Tetragonal La4N3 from first principles

La4N3 was modelled from Y4N3 (I4/mmm) by replacing Y by La.

Structure relaxed by r2SCAN in a DFT program. Relaxed separately: the hybrid HSE06 and PBEsol.

Computing times, on virtual CPUs of a shared AMD EPYC server
Method | k-points | One run
r2SCAN | 11×11×11 | 1.9 min on 1 CPU
PBEsol | 11×11×11 | 69 s on 1 CPU
r2SCAN+SOC | 11×11×11 | 2.2 min on 2 CPUs
HSE06 | 9×9×9 | 61 s on 12 CPUs
One run is the wall time to compute the 7-atom cell from scratch, at fixed geometry with those k-points, plus any analysis of its bands, orbitals and charges, which differs between methods.

The resistivity is only the part that phonons cause in a perfect, ordered crystal, by the Boltzmann equation with harmonic phonons and no thermal expansion. In tests, half of 74 compounds measured 1.1 to 2 times r2SCAN's value, or 1.2 to 2.1 times PBEsol's, in part from their defects. A quarter measured more, carbides often several times as much, and a few about a third less than was computed. The mean over directions is the inverse of the mean conductivity, and is near a polycrystal's value. HSE06 tends to make a metal's bands too wide and its moments too large, so a GGA is often nearer to measurement.

data_La4N3
_symmetry_space_group_name_H-M 'I4/mmm'
_symmetry_Int_Tables_number 139
_cell_length_a 5.313
_cell_length_b 5.313
_cell_length_c 10.464
_cell_angle_alpha 90
_cell_angle_beta 90
_cell_angle_gamma 90
loop_
_atom_site_label
_atom_site_fract_x
_atom_site_fract_y
_atom_site_fract_z
N1 0 0 0
N2 0 0.5 0.25
La1 0 0.5 0
La2 0 0 0.2411

At 0 K, r2SCAN finds no imaginary vibration in a supercell of 448 atoms, though the machine-learned potential SevenNet-0 finds a vibration that is very soft or unstable.

Property | Method and value
Formation energy (eV/atom) | r2SCAN gives −1.296, HSE06 gives −1.155, PBEsol gives −1.188
Volume per atom (Å³) | r2SCAN gives 21.10, HSE06 gives 20.98, PBEsol gives 20.34
Resistivity from phonons at 300 K (mean over directions), in μΩ cm | r2SCAN gives 39.3, PBEsol gives 38.9
Bulk modulus (GPa) | PBEsol gives 98

It has no band gap in r2SCAN, and the states at the Fermi level are mainly La d. It has none in HSE06 either.